Computed properties of SnZnSe2 (P-6m2)

This crystal was derived from SnHgTe2 (P-6m2; itself made from InSe by substitution) by replacing Te by Se, then replacing Hg by Zn.

VASP relaxed the cell in rev-vdW-DF2, with PBE PAW potentials (Zn, Se, Sn_d), a 450 eV cutoff, Gaussian smearing of 0.1 eV. That geometry also served for the hybrid HSEsol (VASP) and LDA (GPAW).

Computing times, on virtual CPUs of a shared server
Method | k-points | One run
rev-vdW-DF2 (VASP) | 9×9×2 | not given
LDA (GPAW) | 9×9×2 | 3.7 min on 2 CPUs
HSEsol (VASP) | 5×5×1 | not given
One run is the wall time to compute the 8-atom cell from scratch, at fixed geometry with those k-points, plus any analysis of its bands, orbitals and charges, which differs between methods.

An atom moved by 0.8 Å as the cell relaxed, so its bonds may not be those that it was built with. A machine-learned potential finds that this structure, once disturbed, distorts and gains at least 43 meV per atom. The HSEsol k-mesh misses a band edge, which was reached by a step of 0.16 eV along the rev-vdW-DF2 bands.

The crystal is hexagonal (P-6m2). Its primitive cell in POSCAR format:
SnZnSe2
1.0
4.0028 0 0
-2.0014 3.4665 0
0 0 17.6575
Sn Se Zn
2 4 2
Direct
0.3333 0.6667 0.6159
0.3333 0.6667 0.3841
0 0 0.2974
0.3333 0.6667 0.8922
0.3333 0.6667 0.1078
0 0 0.7026
0 0 0.1398
0 0 0.8602

Zn has 4 Se at 2.38 to 2.78 Å; Sn has 3 Se at 2.77 Å.

Property | Method and value
Band gap (eV) | rev-vdW-DF2 gives 0.30, HSEsol gives 0.60, LDA gives 0.31
Formation energy (eV/atom) | rev-vdW-DF2 gives −0.373
Volume per atom (Å³) | rev-vdW-DF2 gives 30.63
Harmonic-mean electron mass (m_e) | LDA gives 0.478

In rev-vdW-DF2 the gap is indirect; the valence edge is mainly Se p; the conduction edge is mainly Se p and Sn p. mBJ in the program VASP has no result, as it failed a test of convergence.